Crystal record: FeCoNi6B4 (Amm2)

FeCoNi6B4 was derived from CoNi3B2 (Fmm2; itself made from Ni2B by substitution) by replacing 50% of the Co by Fe in an ordered pattern.

Structure relaxed by PBEsol in the program VASP. Also run on that structure: r2SCAN (VASP). Relaxed separately: the machine-learned potential PET-OMat-S.

Computing times, on virtual CPUs of a shared Intel Xeon server
Method | k-points | One run
PBEsol (VASP) | 8×7×7 | 5.1 min on 4 CPUs
r2SCAN (VASP) | 8×7×7 | 14 min on 8 CPUs
PET-OMat-S | n/a | under 1 s on 1 CPU
One run is the wall time to compute the 12-atom cell from scratch, at fixed geometry with those k-points, plus any analysis of its bands, orbitals and charges, which differs between methods.

The density of states is a broadened average over interpolated bands, and can be 20% or more from the value at the Fermi level itself. The spins were started parallel, and another order may lie lower.

The crystal is orthorhombic (Amm2). Its primitive cell in POSCAR format:
FeCoNi6B4
1.0
-4.1822 0 0
0 -3.4927 -3.4872
0 -3.4927 3.4872
B Fe Co Ni
4 1 1 6
Direct
0.7512 0.4967 0.9997
0.2488 0.0003 0.5033
0.2488 0.4967 0.9997
0.7512 0.0003 0.5033
0.5 0.6674 0.3326
0 0.1702 0.8298
0.5 0.8305 0.8332
0 0.3331 0.3314
0.5 0.3345 0.6655
0 0.8349 0.1651
0.5 0.1668 0.1695
0 0.6686 0.6669

At 0 K, PET-OMat-S finds no imaginary vibration at the zone centre.

Property | PBEsol | PET-OMat-S | r2SCAN
Formation energy (eV/atom) | −0.323 | −0.253 | n/a
Spin moment per atom (μB) | 0.20 | n/a | 0.33
Volume per atom (Å³) | 8.49 | 8.75 | n/a
Bulk modulus (GPa) | n/a | 248 | n/a
Density of states within 0.4 eV of E_F (states/eV per atom) | 0.78 | n/a | 0.68

It has no band gap in PBEsol, and the states at the Fermi level are mainly Ni d and Fe d.